Relaxed structures: Zr3Ni3Sb4

One point defect at a time was put into Zr3Ni3Sb4: Ni vacancy; Sb interstitial. The perfect cell has 40 atoms. Its lattice was held, and the atoms relaxed.

A neutral Ni vacancy in Zr3Ni3Sb4 (I-43d), 40-atom cell, relaxed in r2SCAN:
{"group": "P-4", "cell": {"a": 9.093, "c": 9.093}, "sites": [["Ni", "1d", 0.5, 0.5, 0.5], ["Ni", "2g", 0, 0.5, 0.7503], ["Ni", "4h", 0.1237, 0.2481, 0.3741], ["Ni", "4h", 0.2504, 0.6234, 0.1267], ["Sb", "4h", 0.0797, 0.8339, 0.1984], ["Sb", "4h", 0.08, 0.6699, 0.5443], ["Sb", "4h", 0.1696, 0.4188, 0.9558], ["Sb", "4h", 0.3311, 0.4163, 0.2938], ["Zr", "1b", 0, 0, 0.5], ["Zr", "1c", 0.5, 0.5, 0], ["Zr", "2g", 0, 0.5, 0.2525], ["Zr", "4h", 0.12, 0.751, 0.8778], ["Zr", "4h", 0.251, 0.3736, 0.6252]]}

A neutral Ni vacancy in Zr3Ni3Sb4 (I-43d), 40-atom cell, relaxed in r2SCAN+rVV10:
{"group": "P-4", "cell": {"a": 9.061, "c": 9.061}, "sites": [["Ni", "1d", 0.5, 0.5, 0.5], ["Ni", "2g", 0, 0.5, 0.7503], ["Ni", "4h", 0.1236, 0.2482, 0.3741], ["Ni", "4h", 0.2503, 0.6235, 0.1267], ["Sb", "4h", 0.0799, 0.8344, 0.1987], ["Sb", "4h", 0.0804, 0.6695, 0.5439], ["Sb", "4h", 0.1692, 0.4185, 0.9562], ["Sb", "4h", 0.3315, 0.416, 0.2934], ["Zr", "1b", 0, 0, 0.5], ["Zr", "1c", 0.5, 0.5, 0], ["Zr", "2g", 0, 0.5, 0.2523], ["Zr", "4h", 0.1201, 0.7511, 0.8778], ["Zr", "4h", 0.2509, 0.3736, 0.6251]]}

A neutral Sb interstitial in Zr3Ni3Sb4 (I-43d), 40-atom cell, relaxed in r2SCAN:
{"group": "R3", "cell": {"a": 12.859, "c": 15.75}, "sites": [["Ni", "9b", 0.1637, 0.4594, 0.7069], ["Ni", "9b", 0.1667, 0.7019, 0.4564], ["Ni", "9b", 0.1672, 0.4671, 0.2082], ["Ni", "9b", 0.1683, 0.7074, 0.9553], ["Sb", "3a", 0, 0, 0.0547], ["Sb", "3a", 0, 0, 0.2353], ["Sb", "3a", 0, 0, 0.4113], ["Sb", "3a", 0, 0, 0.5983], ["Sb", "3a", 0, 0, 0.8317], ["Sb", "9b", 0.1131, 0.3937, 0.0513], ["Sb", "9b", 0.1135, 0.7302, 0.3077], ["Sb", "9b", 0.1182, 0.7298, 0.8034], ["Sb", "9b", 0.1201, 0.3893, 0.5565], ["Zr", "9b", 0.034, 0.8118, 0.4675], ["Zr", "9b", 0.0388, 0.2102, 0.7094], ["Zr", "9b", 0.0427, 0.2346, 0.2021], ["Zr", "9b", 0.0451, 0.8256, 0.9567]]}

A neutral Sb interstitial in Zr3Ni3Sb4 (I-43d), 40-atom cell, relaxed in PBEsol:
{"group": "R3", "cell": {"a": 12.748, "c": 15.613}, "sites": [["Ni", "9b", 0.1629, 0.4589, 0.7071], ["Ni", "9b", 0.166, 0.701, 0.4569], ["Ni", "9b", 0.1682, 0.4687, 0.2076], ["Ni", "9b", 0.1691, 0.705, 0.957], ["Sb", "3a", 0, 0, 0.0521], ["Sb", "3a", 0, 0, 0.2324], ["Sb", "3a", 0, 0, 0.4099], ["Sb", "3a", 0, 0, 0.6002], ["Sb", "3a", 0, 0, 0.8339], ["Sb", "9b", 0.1124, 0.396, 0.0509], ["Sb", "9b", 0.1131, 0.7278, 0.3073], ["Sb", "9b", 0.1185, 0.7275, 0.8039], ["Sb", "9b", 0.1195, 0.3904, 0.5562], ["Zr", "9b", 0.0351, 0.8119, 0.4667], ["Zr", "9b", 0.0393, 0.2107, 0.7097], ["Zr", "9b", 0.0443, 0.2356, 0.202], ["Zr", "9b", 0.0454, 0.8245, 0.9568]]}

A neutral Sb interstitial in Zr3Ni3Sb4 (I-43d), 40-atom cell, relaxed in r2SCAN+rVV10:
{"group": "R3", "cell": {"a": 12.814, "c": 15.694}, "sites": [["Ni", "9b", 0.1635, 0.4593, 0.707], ["Ni", "9b", 0.1665, 0.7017, 0.4566], ["Ni", "9b", 0.1674, 0.4674, 0.2081], ["Ni", "9b", 0.1684, 0.7068, 0.9557], ["Sb", "3a", 0, 0, 0.0544], ["Sb", "3a", 0, 0, 0.2348], ["Sb", "3a", 0, 0, 0.4108], ["Sb", "3a", 0, 0, 0.5985], ["Sb", "3a", 0, 0, 0.8323], ["Sb", "9b", 0.113, 0.3943, 0.0511], ["Sb", "9b", 0.1134, 0.7296, 0.3076], ["Sb", "9b", 0.1182, 0.7293, 0.8035], ["Sb", "9b", 0.12, 0.3896, 0.5565], ["Zr", "9b", 0.0344, 0.8121, 0.4672], ["Zr", "9b", 0.039, 0.2102, 0.7094], ["Zr", "9b", 0.0432, 0.2348, 0.202], ["Zr", "9b", 0.0452, 0.8256, 0.9567]]}
